Relaxed structures: PbTiO3

In PbTiO3, every Ti atom was replaced by Cr, Mo or Hf. Each began in the structure of PbTiO3, and the atoms and the lattice relaxed within its symmetry.

PbTiO3 (Pm-3m), unstable to distortion according to a learned potential, relaxed in PBEsol+U (VASP):
{"group": "Pm-3m", "cell": {"a": 3.947}, "sites": [["O", "3c", 0, 0.5, 0.5], ["Pb", "1a", 0, 0, 0], ["Ti", "1b", 0.5, 0.5, 0.5]]}

PbTiO3 (Pm-3m), unstable to distortion according to a learned potential, relaxed in r2SCAN+SOC (VASP):
{"group": "Pm-3m", "cell": {"a": 3.928}, "sites": [["O", "3c", 0, 0.5, 0.5], ["Pb", "1a", 0, 0, 0], ["Ti", "1b", 0.5, 0.5, 0.5]]}

PbCrO3 (Pm-3m), spin-polarized, not the ground state, unstable to distortion according to a learned potential, relaxed in PBEsol+U (VASP):
{"group": "Pm-3m", "cell": {"a": 3.849}, "sites": [["Cr", "1b", 0.5, 0.5, 0.5], ["O", "3c", 0, 0.5, 0.5], ["Pb", "1a", 0, 0, 0]]}

PbMoO3 (Pm-3m), unstable to distortion according to a learned potential, relaxed in PBE (GPAW):
{"group": "Pm-3m", "cell": {"a": 4.017}, "sites": [["Mo", "1b", 0.5, 0.5, 0.5], ["O", "3c", 0, 0.5, 0.5], ["Pb", "1a", 0, 0, 0]]}

PbMoO3 (Pm-3m), unstable to distortion according to a learned potential, relaxed in PBEsol+U (VASP):
{"group": "Pm-3m", "cell": {"a": 3.981}, "sites": [["Mo", "1b", 0.5, 0.5, 0.5], ["O", "3c", 0, 0.5, 0.5], ["Pb", "1a", 0, 0, 0]]}

PbHfO3 (Pm-3m), unstable to distortion according to a learned potential, relaxed in PBEsol+U (VASP):
{"group": "Pm-3m", "cell": {"a": 4.1}, "sites": [["Hf", "1b", 0.5, 0.5, 0.5], ["O", "3c", 0, 0.5, 0.5], ["Pb", "1a", 0, 0, 0]]}

PbHfO3 (Pm-3m), unstable to distortion according to a learned potential, relaxed in r2SCAN+SOC (VASP):
{"group": "Pm-3m", "cell": {"a": 4.111}, "sites": [["Hf", "1b", 0.5, 0.5, 0.5], ["O", "3c", 0, 0.5, 0.5], ["Pb", "1a", 0, 0, 0]]}

PbCrO3 (Pm-3m), held on the lattice of PbTiO3, spin-polarized, relaxed in PBE (GPAW):
{"group": "Pm-3m", "cell": {"a": 3.969}, "sites": [["Cr", "1b", 0.5, 0.5, 0.5], ["O", "3c", 0, 0.5, 0.5], ["Pb", "1a", 0, 0, 0]]}

PbCrO3 (Pm-3m), held on the lattice of PbTiO3, spin-polarized, relaxed in PBEsol+U (VASP):
{"group": "Pm-3m", "cell": {"a": 3.947}, "sites": [["Cr", "1b", 0.5, 0.5, 0.5], ["O", "3c", 0, 0.5, 0.5], ["Pb", "1a", 0, 0, 0]]}
